Relaxed structures: ZrN

One point defect at a time was put into ZrN: N vacancy; Zr vacancy; O interstitial. The perfect cell has 32 atoms. Its lattice was held, and the atoms relaxed.

A neutral O interstitial in ZrN (Fm-3m), 32-atom cell, relaxed in PBE (Quantum ESPRESSO):
{"group": "I-43m", "cell": {"a": 9.188}, "sites": [["N", "8c", 0.1433, 0.1433, 0.1433], ["N", "24g", 0.1245, 0.1245, 0.6296], ["O", "2a", 0, 0, 0], ["Zr", "8c", 0.1275, 0.1275, 0.8725], ["Zr", "24g", 0.1219, 0.3742, 0.6258]]}
